Relaxed structures: AgBiI4

Shear strain was applied to AgBiI4 between [100] and [001]. The strain is the decrease of the right angle between them, in hundredths of a radian. Indices refer to the conventional cell of the ordered crystal (Imma). On the tetragonal axes of the simpler crystal in which Ag and Bi aren't told apart, [001] is of the type <001> and [100] is of the type <100>. Only the atoms relaxed in the strained cells.

AgBiI4 (Imma), unstable to distortion according to a learned potential, relaxed in r2SCAN (VASP):
{"group": "Imma", "cell": {"a": 8.686, "b": 8.82, "c": 12.616}, "sites": [["Ag", "4c", 0.25, 0.25, 0.25], ["Bi", "4a", 0, 0, 0], ["I", "8h", 0, 0.0142, 0.2439], ["I", "8i", 0.2459, 0.25, 0.5088]]}

AgBiI4 (Imma), unstable to distortion according to a learned potential, relaxed in PBE (VASP):
{"group": "Imma", "cell": {"a": 8.757, "b": 8.924, "c": 13.048}, "sites": [["Ag", "4c", 0.25, 0.25, 0.25], ["Bi", "4a", 0, 0, 0], ["I", "8h", 0, 0.0193, 0.2373], ["I", "8i", 0.2482, 0.25, 0.5085]]}

AgBiI4 (Imma), unstable to distortion according to a learned potential, relaxed in vdW-DF (SIESTA):
{"group": "Imma", "cell": {"a": 8.949, "b": 9.07, "c": 12.969}, "sites": [["Ag", "4c", 0.25, 0.25, 0.25], ["Bi", "4a", 0, 0, 0], ["I", "8h", 0, 0.011, 0.2436], ["I", "8i", 0.246, 0.25, 0.5107]]}

AgBiI4 (Imma), +1.5% shear strain between [100] and [001], relaxed in r2SCAN (VASP):
{"group": "C2/m", "cell": {"a": 15.209, "b": 8.819, "c": 8.686, "beta": 123.96}, "sites": [["Ag", "2a", 0, 0, 0], ["Ag", "2c", 0, 0, 0.5], ["Bi", "4e", 0.25, 0.25, 0], ["I", "4i", 0.2401, 0.5, 0.2443], ["I", "4i", 0.2421, 0.5, 0.7381], ["I", "8j", 0.0061, 0.2358, 0.7559]]}

AgBiI4 (Imma), +1.5% shear strain between [100] and [001], relaxed in PBE (VASP):
{"group": "C2/m", "cell": {"a": 15.605, "b": 8.924, "c": 8.757, "beta": 123.27}, "sites": [["Ag", "2b", 0, 0.5, 0], ["Ag", "2d", 0, 0.5, 0.5], ["Bi", "4e", 0.25, 0.25, 0], ["I", "4i", 0.2396, 0, 0.2415], ["I", "4i", 0.2433, 0, 0.7415], ["I", "8j", 0.0127, 0.2693, 0.7621]]}

AgBiI4 (Imma), +1.5% shear strain between [100] and [001], relaxed in vdW-DF (SIESTA):
{"group": "C2/m", "cell": {"a": 15.646, "b": 9.072, "c": 8.95, "beta": 124.03}, "sites": [["Ag", "2a", 0, 0, 0], ["Ag", "2c", 0, 0, 0.5], ["Bi", "4e", 0.25, 0.25, 0], ["I", "4i", 0.2382, 0.5, 0.2423], ["I", "4i", 0.2403, 0.5, 0.7365], ["I", "8j", 0.0064, 0.239, 0.7563]]}

AgBiI4 (Imma), +3% shear strain between [100] and [001], relaxed in r2SCAN (VASP):
{"group": "C2/m", "cell": {"a": 15.101, "b": 8.819, "c": 8.687, "beta": 123.38}, "sites": [["Ag", "2a", 0, 0, 0], ["Ag", "2c", 0, 0, 0.5], ["Bi", "4e", 0.25, 0.25, 0], ["I", "4i", 0.2388, 0.5, 0.2432], ["I", "4i", 0.2432, 0.5, 0.7394], ["I", "8j", 0.0061, 0.2358, 0.7557]]}

AgBiI4 (Imma), +3% shear strain between [100] and [001], relaxed in PBE (VASP):
{"group": "C2/m", "cell": {"a": 15.496, "b": 8.924, "c": 8.758, "beta": 122.68}, "sites": [["Ag", "2b", 0, 0.5, 0], ["Ag", "2d", 0, 0.5, 0.5], ["Bi", "4e", 0.25, 0.25, 0], ["I", "4i", 0.2376, 0, 0.2396], ["I", "4i", 0.245, 0, 0.7432], ["I", "8j", 0.0127, 0.2694, 0.7616]]}

AgBiI4 (Imma), +3% shear strain between [100] and [001], relaxed in vdW-DF (SIESTA):
{"group": "C2/m", "cell": {"a": 15.536, "b": 9.072, "c": 8.951, "beta": 123.44}, "sites": [["Ag", "2a", 0, 0, 0], ["Ag", "2c", 0, 0, 0.5], ["Bi", "4e", 0.25, 0.25, 0], ["I", "4i", 0.237, 0.5, 0.2412], ["I", "4i", 0.2415, 0.5, 0.7377], ["I", "8j", 0.0064, 0.2389, 0.7561]]}

AgBiI4 (Imma), +4.5% shear strain between [100] and [001], relaxed in r2SCAN (VASP):
{"group": "C2/m", "cell": {"a": 14.994, "b": 8.819, "c": 8.688, "beta": 122.79}, "sites": [["Ag", "2a", 0, 0, 0], ["Ag", "2c", 0, 0, 0.5], ["Bi", "4e", 0.25, 0.25, 0], ["I", "4i", 0.2374, 0.5, 0.242], ["I", "4i", 0.2442, 0.5, 0.7406], ["I", "8j", 0.0062, 0.2357, 0.7555]]}

AgBiI4 (Imma), +4.5% shear strain between [100] and [001], relaxed in PBE (VASP):
{"group": "C2/m", "cell": {"a": 15.388, "b": 8.924, "c": 8.759, "beta": 122.08}, "sites": [["Ag", "2a", 0, 0, 0], ["Ag", "2c", 0, 0, 0.5], ["Bi", "4e", 0.25, 0.25, 0], ["I", "4i", 0.2355, 0.5, 0.2376], ["I", "4i", 0.2465, 0.5, 0.7448], ["I", "8j", 0.0128, 0.2306, 0.7611]]}

AgBiI4 (Imma), +4.5% shear strain between [100] and [001], relaxed in vdW-DF (SIESTA):
{"group": "C2/m", "cell": {"a": 15.426, "b": 9.072, "c": 8.952, "beta": 122.85}, "sites": [["Ag", "2a", 0, 0, 0], ["Ag", "2c", 0, 0, 0.5], ["Bi", "4e", 0.25, 0.25, 0], ["I", "4i", 0.2356, 0.5, 0.2399], ["I", "4i", 0.2426, 0.5, 0.739], ["I", "8j", 0.0065, 0.2388, 0.756]]}
